Relaxed structures: Nb4AlGeC2

The amount of Bi in Nb4AlGeC2 was varied, by putting it in place of one Ge atom in cells of 72 and 32 atoms. In each cell the atoms and the lattice relaxed.

Nb4AlGeC2 (P-6m2), relaxed in r2SCAN+D3(BJ)-ATM:
{"group": "P-6m2", "cell": {"a": 3.163, "c": 13.228}, "sites": [["Al", "1a", 0, 0, 0], ["C", "2i", "2/3", "1/3", 0.2564], ["Ge", "1d", "1/3", "2/3", 0.5], ["Nb", "2g", 0, 0, 0.3488], ["Nb", "2h", "1/3", "2/3", 0.1657]]}

Nb4AlGeC2 (P-6m2), relaxed in HISS:
{"group": "P-6m2", "cell": {"a": 3.152, "c": 13.137}, "sites": [["Al", "1a", 0, 0, 0], ["C", "2i", "2/3", "1/3", 0.2568], ["Ge", "1d", "1/3", "2/3", 0.5], ["Nb", "2g", 0, 0, 0.3482], ["Nb", "2h", "1/3", "2/3", 0.1669]]}

Bi substituting for Ge in Nb4AlGeC2 (P-6m2), 11.1% Bi, relaxed in r2SCAN:
{"group": "P-6m2", "cell": {"a": 9.54, "c": 13.323}, "sites": [["Al", "3j", 0.2225, 0.1113, 0], ["Al", "3j", 0.2237, 0.4475, 0], ["Al", "3j", 0.5542, 0.1083, 0], ["Bi", "1b", 0, 0, 0.5], ["C", "6n", 0.1115, 0.223, 0.2548], ["C", "6n", 0.1115, 0.5558, 0.2567], ["C", "6n", 0.4466, 0.2233, 0.2534], ["Ge", "1d", "1/3", "2/3", 0.5], ["Ge", "1f", "2/3", "1/3", 0.5], ["Ge", "6m", 0.339, 0.0034, 0.5], ["Nb", "2g", 0, 0, 0.1651], ["Nb", "2h", "1/3", "2/3", 0.1675], ["Nb", "2i", "2/3", "1/3", 0.164], ["Nb", "6n", 0.2216, 0.4433, 0.3489], ["Nb", "6n", 0.2283, 0.1142, 0.3429], ["Nb", "6n", 0.5558, 0.1116, 0.3464], ["Nb", "12o", 0.0012, 0.3345, 0.1651]]}

Bi substituting for Ge in Nb4AlGeC2 (P-6m2), 11.1% Bi, relaxed in PBEsol:
{"group": "P-6m2", "cell": {"a": 9.459, "c": 13.296}, "sites": [["Al", "3j", 0.2224, 0.1112, 0], ["Al", "3j", 0.2234, 0.4469, 0], ["Al", "3j", 0.5542, 0.1085, 0], ["Bi", "1b", 0, 0, 0.5], ["C", "6n", 0.1115, 0.2229, 0.2544], ["C", "6n", 0.1115, 0.5558, 0.2561], ["C", "6n", 0.4465, 0.2233, 0.2529], ["Ge", "1d", "1/3", "2/3", 0.5], ["Ge", "1f", "2/3", "1/3", 0.5], ["Ge", "6m", 0.3392, 0.0031, 0.5], ["Nb", "2g", 0, 0, 0.1652], ["Nb", "2h", "1/3", "2/3", 0.1672], ["Nb", "2i", "2/3", "1/3", 0.1638], ["Nb", "6n", 0.2217, 0.4435, 0.348], ["Nb", "6n", 0.228, 0.114, 0.3426], ["Nb", "6n", 0.5559, 0.1118, 0.3455], ["Nb", "12o", 0.0012, 0.3345, 0.1651]]}

Bi substituting for Ge in Nb4AlGeC2 (P-6m2), 11.1% Bi, relaxed in r2SCAN+D3(BJ)-ATM:
{"group": "P-6m2", "cell": {"a": 9.509, "c": 13.291}, "sites": [["Al", "3j", 0.2225, 0.1113, 0], ["Al", "3j", 0.2238, 0.4476, 0], ["Al", "3j", 0.5541, 0.1083, 0], ["Bi", "1b", 0, 0, 0.5], ["C", "6n", 0.1115, 0.223, 0.2547], ["C", "6n", 0.1115, 0.5558, 0.2567], ["C", "6n", 0.4466, 0.2233, 0.2533], ["Ge", "1d", "1/3", "2/3", 0.5], ["Ge", "1f", "2/3", "1/3", 0.5], ["Ge", "6m", 0.3391, 0.0036, 0.5], ["Nb", "2g", 0, 0, 0.1648], ["Nb", "2h", "1/3", "2/3", 0.1672], ["Nb", "2i", "2/3", "1/3", 0.1635], ["Nb", "6n", 0.2216, 0.4432, 0.3491], ["Nb", "6n", 0.2284, 0.1142, 0.3431], ["Nb", "6n", 0.5558, 0.1117, 0.3465], ["Nb", "12o", 0.0013, 0.3345, 0.1647]]}

Bi substituting for Ge in Nb4AlGeC2 (P-6m2), 11.1% Bi, relaxed in HSE06:
{"group": "P-6m2", "cell": {"a": 9.502, "c": 13.237}, "sites": [["Al", "3j", 0.2224, 0.1112, 0], ["Al", "3j", 0.2236, 0.4472, 0], ["Al", "3j", 0.5541, 0.1082, 0], ["Bi", "1b", 0, 0, 0.5], ["C", "6n", 0.1115, 0.5557, 0.2566], ["C", "6n", 0.1116, 0.2231, 0.2548], ["C", "6n", 0.4465, 0.2233, 0.2535], ["Ge", "1d", "1/3", "2/3", 0.5], ["Ge", "1f", "2/3", "1/3", 0.5], ["Ge", "6m", 0.3391, 0.0033, 0.5], ["Nb", "2g", 0, 0, 0.1657], ["Nb", "2h", "1/3", "2/3", 0.168], ["Nb", "2i", "2/3", "1/3", 0.1644], ["Nb", "6n", 0.2217, 0.4434, 0.3482], ["Nb", "6n", 0.2278, 0.1139, 0.3426], ["Nb", "6n", 0.5559, 0.1117, 0.3457], ["Nb", "12o", 0.0012, 0.3345, 0.1657]]}

Bi substituting for Ge in Nb4AlGeC2 (P-6m2), 25% Bi, relaxed in r2SCAN:
{"group": "P-6m2", "cell": {"a": 6.377, "c": 13.407}, "sites": [["Al", "1c", "1/3", "2/3", 0], ["Al", "3j", 0.3308, 0.1654, 0], ["Bi", "1b", 0, 0, 0.5], ["C", "2i", "2/3", "1/3", 0.2507], ["C", "6n", 0.1677, 0.3354, 0.2537], ["Ge", "3k", 0.5032, 0.0064, 0.5], ["Nb", "2g", 0, 0, 0.1647], ["Nb", "2h", "1/3", "2/3", 0.3474], ["Nb", "6n", 0.002, 0.501, 0.1639], ["Nb", "6n", 0.34, 0.17, 0.3411]]}

Bi substituting for Ge in Nb4AlGeC2 (P-6m2), 25% Bi, relaxed in PBEsol:
{"group": "P-6m2", "cell": {"a": 6.324, "c": 13.372}, "sites": [["Al", "1c", "1/3", "2/3", 0], ["Al", "3j", 0.331, 0.1655, 0], ["Bi", "1b", 0, 0, 0.5], ["C", "2i", "2/3", "1/3", 0.2502], ["C", "6n", 0.1677, 0.3353, 0.2532], ["Ge", "3k", 0.5031, 0.0063, 0.5], ["Nb", "2g", 0, 0, 0.1647], ["Nb", "2h", "1/3", "2/3", 0.3465], ["Nb", "6n", 0.002, 0.501, 0.1639], ["Nb", "6n", 0.3396, 0.1698, 0.3406]]}

Bi substituting for Ge in Nb4AlGeC2 (P-6m2), 25% Bi, relaxed in r2SCAN+D3(BJ)-ATM:
{"group": "P-6m2", "cell": {"a": 6.356, "c": 13.373}, "sites": [["Al", "1c", "1/3", "2/3", 0], ["Al", "3j", 0.3308, 0.1654, 0], ["Bi", "1b", 0, 0, 0.5], ["C", "2i", "2/3", "1/3", 0.2506], ["C", "6n", 0.1677, 0.3354, 0.2536], ["Ge", "3k", 0.5034, 0.0068, 0.5], ["Nb", "2g", 0, 0, 0.1644], ["Nb", "2h", "1/3", "2/3", 0.3478], ["Nb", "6n", 0.002, 0.501, 0.1636], ["Nb", "6n", 0.34, 0.17, 0.3413]]}

Bi substituting for Ge in Nb4AlGeC2 (P-6m2), 25% Bi, relaxed in HISS:
{"group": "P-6m2", "cell": {"a": 6.337, "c": 13.267}, "sites": [["Al", "1c", "1/3", "2/3", 0], ["Al", "3j", 0.3308, 0.1654, 0], ["Bi", "1b", 0, 0, 0.5], ["C", "2i", "2/3", "1/3", 0.2515], ["C", "6n", 0.1678, 0.3357, 0.2542], ["Ge", "3k", 0.5032, 0.0064, 0.5], ["Nb", "2g", 0, 0, 0.1658], ["Nb", "2h", "1/3", "2/3", 0.3476], ["Nb", "6n", 0.002, 0.501, 0.1651], ["Nb", "6n", 0.3394, 0.1697, 0.3412]]}

Bi substituting for Ge in Nb4AlGeC2 (P-6m2), 25% Bi, relaxed in HSE06:
{"group": "P-6m2", "cell": {"a": 6.346, "c": 13.332}, "sites": [["Al", "1c", "1/3", "2/3", 0], ["Al", "3j", 0.331, 0.1655, 0], ["Bi", "1b", 0, 0, 0.5], ["C", "2i", "2/3", "1/3", 0.2511], ["C", "6n", 0.1678, 0.3355, 0.2537], ["Ge", "3k", 0.5032, 0.0063, 0.5], ["Nb", "2g", 0, 0, 0.1653], ["Nb", "2h", "1/3", "2/3", 0.3471], ["Nb", "6n", 0.002, 0.501, 0.1646], ["Nb", "6n", 0.3393, 0.1696, 0.3409]]}
